Relaxed structures: HgTl2PbBr4

Biaxial strain was applied to HgTl2PbBr4 in the (100) plane. Positive strain is tensile. Indices refer to the conventional cell of the ordered crystal (C2/m). The atoms and the rest of the lattice relaxed, so that the only stress is the imposed one.

HgTl2PbBr4 (C2/m), relaxed in PBEsol (GPAW):
{"group": "C2/m", "cell": {"a": 13.359, "b": 4.465, "c": 9.314, "beta": 111.75}, "sites": [["Br", "4i", 0.1286, 0.5, 0.9336], ["Br", "4i", 0.1529, 0, 0.3278], ["Hg", "2d", 0, 0.5, 0.5], ["Pb", "2a", 0, 0, 0], ["Tl", "4i", 0.1886, 0, 0.6983]]}

HgTl2PbBr4 (C2/m), -0.5% biaxial strain in the (100) plane, relaxed in r2SCAN (VASP):
{"group": "C2/m", "cell": {"a": 13.961, "b": 4.508, "c": 9.41, "beta": 111.36}, "sites": [["Br", "4i", 0.1258, 0.5, 0.9343], ["Br", "4i", 0.1504, 0, 0.3247], ["Hg", "2d", 0, 0.5, 0.5], ["Pb", "2a", 0, 0, 0], ["Tl", "4i", 0.1943, 0, 0.7014]]}

HgTl2PbBr4 (C2/m), -0.5% biaxial strain in the (100) plane, relaxed in PBEsol (GPAW):
{"group": "C2/m", "cell": {"a": 13.455, "b": 4.443, "c": 9.267, "beta": 111.58}, "sites": [["Br", "4i", 0.1287, 0.5, 0.9337], ["Br", "4i", 0.1528, 0, 0.3277], ["Hg", "2d", 0, 0.5, 0.5], ["Pb", "2a", 0, 0, 0], ["Tl", "4i", 0.1889, 0, 0.6982]]}

HgTl2PbBr4 (C2/m), -1% biaxial strain in the (100) plane, relaxed in r2SCAN (VASP):
{"group": "C2/m", "cell": {"a": 14.061, "b": 4.485, "c": 9.363, "beta": 111.23}, "sites": [["Br", "4i", 0.1257, 0.5, 0.9342], ["Br", "4i", 0.1502, 0, 0.3248], ["Hg", "2d", 0, 0.5, 0.5], ["Pb", "2a", 0, 0, 0], ["Tl", "4i", 0.1946, 0, 0.7013]]}

HgTl2PbBr4 (C2/m), -1% biaxial strain in the (100) plane, relaxed in PBEsol (GPAW):
{"group": "C2/m", "cell": {"a": 13.554, "b": 4.421, "c": 9.22, "beta": 111.41}, "sites": [["Br", "4i", 0.1288, 0.5, 0.9338], ["Br", "4i", 0.1527, 0, 0.3275], ["Hg", "2d", 0, 0.5, 0.5], ["Pb", "2a", 0, 0, 0], ["Tl", "4i", 0.1893, 0, 0.6982]]}

HgTl2PbBr4 (C2/m), -1.5% biaxial strain in the (100) plane, relaxed in r2SCAN (VASP):
{"group": "C2/m", "cell": {"a": 14.161, "b": 4.463, "c": 9.315, "beta": 111.09}, "sites": [["Br", "4i", 0.1257, 0.5, 0.9341], ["Br", "4i", 0.1501, 0, 0.3248], ["Hg", "2d", 0, 0.5, 0.5], ["Pb", "2a", 0, 0, 0], ["Tl", "4i", 0.1949, 0, 0.7013]]}

HgTl2PbBr4 (C2/m), -1.5% biaxial strain in the (100) plane, relaxed in PBEsol (GPAW):
{"group": "C2/m", "cell": {"a": 13.653, "b": 4.399, "c": 9.174, "beta": 111.24}, "sites": [["Br", "4i", 0.1288, 0.5, 0.9339], ["Br", "4i", 0.1525, 0, 0.3274], ["Hg", "2d", 0, 0.5, 0.5], ["Pb", "2a", 0, 0, 0], ["Tl", "4i", 0.1896, 0, 0.6982]]}

HgTl2PbBr4 (C2/m), -1.5% biaxial strain in the (100) plane, other dimensions held, relaxed in r2SCAN (VASP):
{"group": "C2/m", "cell": {"a": 13.838, "b": 4.463, "c": 9.315, "beta": 111.21}, "sites": [["Br", "4i", 0.1273, 0.5, 0.934], ["Br", "4i", 0.1503, 0, 0.326], ["Hg", "2d", 0, 0.5, 0.5], ["Pb", "2a", 0, 0, 0], ["Tl", "4i", 0.1919, 0, 0.7]]}

HgTl2PbBr4 (C2/m), -1.5% biaxial strain in the (100) plane, other dimensions held, relaxed in PBEsol (GPAW):
{"group": "C2/m", "cell": {"a": 13.328, "b": 4.399, "c": 9.173, "beta": 111.46}, "sites": [["Br", "4i", 0.1302, 0.5, 0.9334], ["Br", "4i", 0.1527, 0, 0.329], ["Hg", "2d", 0, 0.5, 0.5], ["Pb", "2a", 0, 0, 0], ["Tl", "4i", 0.1868, 0, 0.6973]]}
